Relaxed structures: CsLaSn2O6

In CsLaSn2O6, every La atom was replaced by Y or Lu. Each began in the structure of CsLaSn2O6, and the atoms and the lattice relaxed within its symmetry.

CsYSn2O6 (I-42m), unstable to distortion according to a learned potential, relaxed in PBE (CP2K):
{"group": "I-42m", "cell": {"a": 5.806, "c": 8.503}, "sites": [["Cs", "2a", 0, 0, 0], ["O", "4c", 0, 0.5, 0], ["O", "8i", 0.1826, 0.1826, 0.2941], ["Sn", "4d", 0, 0.5, 0.25], ["Y", "2b", 0, 0, 0.5]]}

CsLuSn2O6 (I-42m), unstable to distortion according to a learned potential, relaxed in PBE (CP2K):
{"group": "I-42m", "cell": {"a": 5.797, "c": 8.461}, "sites": [["Cs", "2a", 0, 0, 0], ["Lu", "2b", 0, 0, 0.5], ["O", "4c", 0, 0.5, 0], ["O", "8i", 0.18, 0.18, 0.2976], ["Sn", "4d", 0, 0.5, 0.25]]}
